Relaxed structures: Sb7O5F11

Hydrostatic pressure was applied to Sb7O5F11. The atoms and the lattice relaxed at each pressure.

Sb7O5F11 (C2), at 2.5 GPa, relaxed in PBEsol (VASP):
{"group": "C2", "cell": {"a": 13.502, "b": 5.301, "c": 8.888, "beta": 97.43}, "sites": [["F", "2b", 0, 0.2968, 0.5], ["F", "4c", 0.0395, 0.3431, 0.2132], ["F", "4c", 0.1398, 0.98, 0.6934], ["F", "4c", 0.1835, 0.6651, 0.4611], ["F", "4c", 0.1906, 0.2269, 0.9716], ["F", "4c", 0.2283, 0.9561, 0.2292], ["O", "2b", 0, 0.8033, 0.5], ["O", "4c", 0.0474, 0.8281, 0.2302], ["O", "4c", 0.1044, 0.72, 0.9595], ["Sb", "2a", 0, 0.9854, 0], ["Sb", "4c", 0.0684, 0.602, 0.7201], ["Sb", "4c", 0.1189, 0.0142, 0.4268], ["Sb", "4c", 0.1972, 0.5983, 0.1455]]}

Sb7O5F11 (C2), at 5 GPa, relaxed in PBEsol (VASP):
{"group": "C2", "cell": {"a": 13.279, "b": 5.205, "c": 8.817, "beta": 96.67}, "sites": [["F", "2b", 0, 0.3045, 0.5], ["F", "4c", 0.0426, 0.3346, 0.2151], ["F", "4c", 0.1374, 0.9858, 0.6951], ["F", "4c", 0.1847, 0.6614, 0.4617], ["F", "4c", 0.1874, 0.2266, 0.973], ["F", "4c", 0.2305, 0.9624, 0.229], ["O", "2b", 0, 0.8072, 0.5], ["O", "4c", 0.0501, 0.8235, 0.2292], ["O", "4c", 0.1051, 0.7167, 0.9574], ["Sb", "2a", 0, 0.9896, 0], ["Sb", "4c", 0.0705, 0.602, 0.7166], ["Sb", "4c", 0.1208, 0.0212, 0.4233], ["Sb", "4c", 0.1957, 0.592, 0.1452]]}

Sb7O5F11 (C2), at 7.5 GPa, relaxed in PBEsol (VASP):
{"group": "C2", "cell": {"a": 13.125, "b": 5.134, "c": 8.759, "beta": 96.2}, "sites": [["F", "2b", 0, 0.3093, 0.5], ["F", "4c", 0.0442, 0.3294, 0.216], ["F", "4c", 0.1358, 0.992, 0.6961], ["F", "4c", 0.185, 0.2254, 0.9736], ["F", "4c", 0.1853, 0.6577, 0.4618], ["F", "4c", 0.2319, 0.9672, 0.2282], ["O", "2b", 0, 0.81, 0.5], ["O", "4c", 0.0517, 0.8205, 0.2286], ["O", "4c", 0.1058, 0.7141, 0.9562], ["Sb", "2a", 0, 0.9922, 0], ["Sb", "4c", 0.0722, 0.6018, 0.7147], ["Sb", "4c", 0.1221, 0.0261, 0.4214], ["Sb", "4c", 0.195, 0.5868, 0.1455]]}
